Relaxed structures: Ti5Ru3CoCu3

One point defect at a time was put into Ti5Ru3CoCu3: Ru vacancy (site 2 of 3); Co-on-Ru antisite (site 2 of 3). The perfect cell has 48 atoms. Its lattice was held, and the atoms relaxed.

Ti5Ru3CoCu3 (P4mm), spin-polarized, relaxed in r2SCAN:
{"group": "P4mm", "cell": {"a": 3.131, "c": 17.084}, "sites": [["Co", "1a", 0, 0, 0.2066], ["Cu", "1a", 0, 0, 0.0506], ["Cu", "1a", 0, 0, 0.7105], ["Cu", "1b", 0.5, 0.5, 0.2808], ["Ru", "1a", 0, 0, 0.3693], ["Ru", "1b", 0.5, 0.5, 0.6203], ["Ru", "1b", 0.5, 0.5, 0.9643], ["Ti", "1a", 0, 0, 0.5485], ["Ti", "1a", 0, 0, 0.8883], ["Ti", "1b", 0.5, 0.5, 0.131], ["Ti", "1b", 0.5, 0.5, 0.4413], ["Ti", "1b", 0.5, 0.5, 0.7885]]}

Ti5Ru3CoCu3 (P4mm), spin-polarized, relaxed in PBEsol:
{"group": "P4mm", "cell": {"a": 3.104, "c": 16.916}, "sites": [["Co", "1b", 0.5, 0.5, 0.2058], ["Cu", "1a", 0, 0, 0.2815], ["Cu", "1b", 0.5, 0.5, 0.0512], ["Cu", "1b", 0.5, 0.5, 0.7105], ["Ru", "1a", 0, 0, 0.6205], ["Ru", "1a", 0, 0, 0.9643], ["Ru", "1b", 0.5, 0.5, 0.3672], ["Ti", "1a", 0, 0, 0.1341], ["Ti", "1a", 0, 0, 0.441], ["Ti", "1a", 0, 0, 0.7892], ["Ti", "1b", 0.5, 0.5, 0.547], ["Ti", "1b", 0.5, 0.5, 0.8877]]}

A neutral Ru vacancy (site 2 of 3) in Ti5Ru3CoCu3 (P4mm), 48-atom cell, spin-polarized, relaxed in r2SCAN:
{"group": "I4mm", "cell": {"a": 6.261, "c": 34.168}, "sites": [["Co", "2a", 0, 0, 0.3961], ["Co", "2a", 0, 0, 0.8962], ["Co", "4b", 0, 0.5, 0.3963], ["Cu", "2a", 0, 0, 0.1444], ["Cu", "2a", 0, 0, 0.4745], ["Cu", "2a", 0, 0, 0.6446], ["Cu", "2a", 0, 0, 0.9745], ["Cu", "4b", 0, 0.5, 0.1451], ["Cu", "4b", 0, 0.5, 0.4744], ["Cu", "8c", 0.2473, 0.2473, 0.3591], ["Ru", "2a", 0, 0, 0.8135], ["Ru", "4b", 0, 0.5, 0.3164], ["Ru", "8c", 0.2479, 0.2479, 0.6898], ["Ru", "8c", 0.2499, 0.2499, 0.0177], ["Ti", "2a", 0, 0, 0.0557], ["Ti", "2a", 0, 0, 0.223], ["Ti", "2a", 0, 0, 0.5557], ["Ti", "2a", 0, 0, 0.7269], ["Ti", "4b", 0, 0.5, 0.0557], ["Ti", "4b", 0, 0.5, 0.2267], ["Ti", "8c", 0.2469, 0.2469, 0.2809], ["Ti", "8c", 0.2499, 0.2499, 0.9341], ["Ti", "8c", 0.2499, 0.2499, 0.6057]]}

A neutral Ru vacancy (site 2 of 3) in Ti5Ru3CoCu3 (P4mm), 48-atom cell, spin-polarized, relaxed in PBEsol:
{"group": "I4mm", "cell": {"a": 6.208, "c": 33.832}, "sites": [["Co", "2a", 0, 0, 0.3983], ["Co", "2a", 0, 0, 0.8967], ["Co", "4b", 0, 0.5, 0.397], ["Cu", "2a", 0, 0, 0.1444], ["Cu", "2a", 0, 0, 0.4744], ["Cu", "2a", 0, 0, 0.6445], ["Cu", "2a", 0, 0, 0.9745], ["Cu", "4b", 0, 0.5, 0.145], ["Cu", "4b", 0, 0.5, 0.4743], ["Cu", "8c", 0.2406, 0.2406, 0.3584], ["Ru", "2a", 0, 0, 0.8156], ["Ru", "4b", 0, 0.5, 0.3168], ["Ru", "8c", 0.2481, 0.2481, 0.6897], ["Ru", "8c", 0.2497, 0.2497, 0.0177], ["Ti", "2a", 0, 0, 0.0562], ["Ti", "2a", 0, 0, 0.2237], ["Ti", "2a", 0, 0, 0.556], ["Ti", "2a", 0, 0, 0.7272], ["Ti", "4b", 0, 0.5, 0.056], ["Ti", "4b", 0, 0.5, 0.2273], ["Ti", "8c", 0.248, 0.248, 0.2808], ["Ti", "8c", 0.2483, 0.2483, 0.9329], ["Ti", "8c", 0.25, 0.25, 0.1054]]}
